Relaxed structures: AgBS2

Films of AgBS2 were cut with (001) or (100) faces. Each has the bulk's composition, and bare surfaces. Indices refer to the conventional cell of the ordered crystal (P21). The in-plane lattice was held at the bulk's, and all atoms relaxed.

AgBS2 (P21), relaxed in r2SCAN (our DFT code):
{"group": "P2_1", "cell": {"a": 4.27, "b": 4.855, "c": 7.51, "beta": 100.26}, "sites": [["Ag", "2a", 0.1782, 0.0113, 0.1154], ["B", "2a", 0.1019, 0.1131, 0.6133], ["S", "2a", 0.1599, 0.3076, 0.4071], ["S", "2a", 0.2928, 0.2257, 0.8306]]}

AgBS2 (P21), relaxed in LDA (CP2K):
{"group": "P2_1", "cell": {"a": 4.307, "b": 4.528, "c": 7.074, "beta": 94.64}, "sites": [["Ag", "2a", 0.1873, 0.9739, 0.1549], ["B", "2a", 0.0816, 0.1398, 0.6273], ["S", "2a", 0.2111, 0.3445, 0.4175], ["S", "2a", 0.3024, 0.1996, 0.8482]]}

The (001) surface of AgBS2 (P21), 14.2 Å film, relaxed in PBEsol (our DFT code):
16
Lattice="4.3602 0 0 0 4.5978 0 0 0 25.0538" pbc="T T F"
S 1.085 1.324 6.364
Ag 3.22 0.216 6.806
B 0.566 1.636 8.037
S 3.705 2.985 8.424
S 1.245 0.714 9.549
B 0.024 3.943 9.893
Ag 1.327 2.441 11.403
S 3.567 3.681 11.467
S 1.96 1.382 13.587
Ag 4.2 0.142 13.651
B 1.142 1.645 15.161
S 4.282 3.013 15.505
S 1.821 0.686 16.63
B 0.6 3.935 17.017
Ag 2.306 2.515 18.247
S 0.082 3.623 18.69

The (001) surface of AgBS2 (P21), 14.2 Å film, relaxed in r2SCAN (our DFT code):
16
Lattice="4.2671 0 0 0 4.8491 0 0 0 25.0538" pbc="T T F"
S 0.52 1.426 6.239
Ag 2.588 0.151 6.568
B 0.151 1.815 7.928
S 3.289 3.267 8.24
S 0.745 0.863 9.446
B 3.906 4.251 9.707
S 3.407 3.75 11.332
Ag 1.23 2.343 11.548
Ag 4.179 4.767 13.506
S 2.002 1.325 13.722
B 1.502 1.827 15.347
S 0.396 3.288 15.608
S 2.119 0.843 16.814
B 0.991 4.24 17.126
Ag 2.82 2.576 18.486
S 0.621 3.851 18.815

The (001) surface of AgBS2 (P21), 14.2 Å film, relaxed in LDA (CP2K):
16
Lattice="4.2999 0 0 0 4.5386 0 0 0 25.0538" pbc="T T F"
S 1.097 1.342 6.403
Ag 3.201 0.197 6.842
B 0.559 1.618 8.069
S 3.623 2.938 8.465
S 1.253 0.698 9.563
B 0.025 3.891 9.915
Ag 1.294 2.392 11.406
S 3.494 3.648 11.478
Ag 4.156 0.123 13.647
S 1.957 1.379 13.576
B 1.126 1.621 15.139
S 4.197 2.967 15.491
S 1.827 0.668 16.589
B 0.591 3.888 16.984
Ag 2.249 2.466 18.212
S 0.054 3.611 18.651

The (100) surface of AgBS2 (P21), 13.0 Å film, relaxed in PBEsol (our DFT code):
24
Lattice="4.5978 0 0 0 7.1318 0 0 0 24.2705" pbc="T T F"
S 1.333 6.237 6.376
S 0.732 3.193 6.888
B 1.673 4.792 7.345
Ag 2.097 1.167 7.412
B 4.005 3.062 8.173
S 3.023 4.584 8.63
Ag 0.155 6.429 8.562
S 3.765 1.558 9.12
S 1.391 6.645 10.831
Ag 2.467 1.73 11.314
S 0.768 3.604 11.255
B 1.702 5.155 11.77
B 4.001 3.405 12.5
S 3.067 4.956 13.015
Ag 0.168 6.83 12.957
S 3.69 1.915 13.44
S 1.466 7.002 15.15
S 0.724 3.976 15.64
Ag 2.454 2.131 15.708
B 1.706 5.499 16.098
Ag 4.396 0.261 16.859
B 3.971 3.768 16.925
S 3.031 5.367 17.383
S 3.632 2.323 17.894

The (100) surface of AgBS2 (P21), 13.0 Å film, relaxed in r2SCAN (our DFT code):
24
Lattice="4.8491 0 0 0 7.5036 0 0 0 24.2705" pbc="T T F"
S 1.321 6.039 6.622
S 0.956 2.957 7.238
B 1.872 4.587 7.463
Ag 2.207 0.577 7.613
B 4.327 3 8.329
S 3.343 4.564 8.603
Ag 4.757 6.685 8.686
S 3.86 1.505 9.189
S 1.342 6.762 10.903
Ag 2.393 1.488 11.369
S 0.952 3.684 11.463
B 1.895 5.278 11.707
B 4.32 3.728 12.563
S 3.376 5.322 12.808
Ag 4.818 0.015 12.901
S 3.767 2.245 13.367
S 1.435 7.502 15.082
Ag 2.332 2.321 15.585
S 0.919 4.442 15.668
B 1.903 6.007 15.942
Ag 4.631 0.925 16.658
B 4.296 4.419 16.808
S 3.38 6.05 17.032
S 3.745 2.968 17.648

The (100) surface of AgBS2 (P21), 13.0 Å film, relaxed in LDA (CP2K):
24
Lattice="4.5386 0 0 0 7.0812 0 0 0 24.2705" pbc="T T F"
S 1.325 6.192 6.424
S 0.721 3.173 6.942
B 1.654 4.762 7.407
Ag 2.071 1.16 7.47
B 3.955 3.044 8.231
Ag 0.148 6.389 8.6
S 2.982 4.556 8.702
S 3.721 1.55 9.181
S 1.391 6.599 10.827
S 0.75 3.587 11.236
Ag 2.419 1.727 11.342
B 1.678 5.12 11.779
B 3.948 3.38 12.492
Ag 0.149 6.773 12.929
S 3.02 4.913 13.034
S 3.661 1.9 13.444
S 1.452 6.95 15.089
S 0.713 3.943 15.568
Ag 2.417 2.11 15.671
B 1.685 5.455 16.039
Ag 4.34 0.258 16.801
B 3.923 3.737 16.863
S 2.99 5.326 17.329
S 3.595 2.307 17.847
